Hexagonal MgTi4SnC2 from first principles

The starting structure is a calculated one from the Open Quantum Materials Database.

We optimised the atoms and lattice with plane-wave r2SCAN in our DFT code, keeping the symmetry. For comparison we relaxed it with PBEsol (our DFT code).

Computing times, on virtual CPUs of a shared AMD EPYC server
Method | k-points | One run
r2SCAN (our DFT code) | 14×14×3 | 56 s on 1 CPU
PBEsol (our DFT code) | 14×14×3 | 34 s on 1 CPU
mBEEF (VASP) | 14×14×3 | not given
r2SCAN+rVV10 (our DFT code) | 14×14×3 | 45 s on 1 CPU
HSE06 (our DFT code) | 11×11×3 | 50 s on 6 CPUs
PBEsol+DMFT (w2dynamics) | 16×16×4 | not given
One run is the wall time to compute the 8-atom cell from scratch, at fixed geometry with those k-points, plus any analysis of its bands, orbitals and charges, which differs between methods. DMFT's k-points and times are for primitive cells, which can have fewer atoms, and one run covers its bands and all the iterations of its loop.

The formation energy's elemental references include diamond-cubic C. The resistivity is only the part that phonons cause in a perfect, ordered crystal, by the Boltzmann equation with harmonic phonons and no thermal expansion. In tests, half of 74 compounds measured 1.1 to 2 times r2SCAN's value, or 1.2 to 2.1 times PBEsol's, in part from their defects. A quarter measured more, carbides often several times as much, and a few about a third less than was computed. The mean over directions is the inverse of the mean conductivity, and is near a polycrystal's value.

The crystal is hexagonal (P-6m2). Its primitive cell in fractional coordinates:
a, b, c = 3.132, 3.132, 14.314 Å; α, β, γ = 90°, 90°, 120°
C 0.6667 0.3333 0.2577
C 0.6667 0.3333 0.7423
Mg 0 0 0
Ti 0 0 0.3363
Ti 0 0 0.6637
Ti 0.3333 0.6667 0.1807
Ti 0.3333 0.6667 0.8193
Sn 0.3333 0.6667 0.5

At 0 K, r2SCAN finds no imaginary vibration in a supercell of 400 atoms.

Formation energy (eV/atom): r2SCAN gives −0.709, PBEsol gives −0.675
Volume per atom (Å³): r2SCAN gives 15.20, PBEsol gives 14.87
Resistivity from phonons at 300 K (mean over directions), in μΩ cm: r2SCAN gives 17.9, PBEsol gives 18.1
Bulk modulus (GPa): PBEsol gives 120

It has no band gap in r2SCAN, and the states at the Fermi level are mainly Ti d. It has none in HSE06 either. Dynamical mean-field theory (PBEsol+DMFT in w2dynamics; U = 3.7 eV and J = 0.57 eV on Ti d) describes the paramagnet at 600 K. Such results depend on U and J. The paramagnet is a Fermi liquid. It has a mass enhancement of 1.1 and no large unscreened d moment.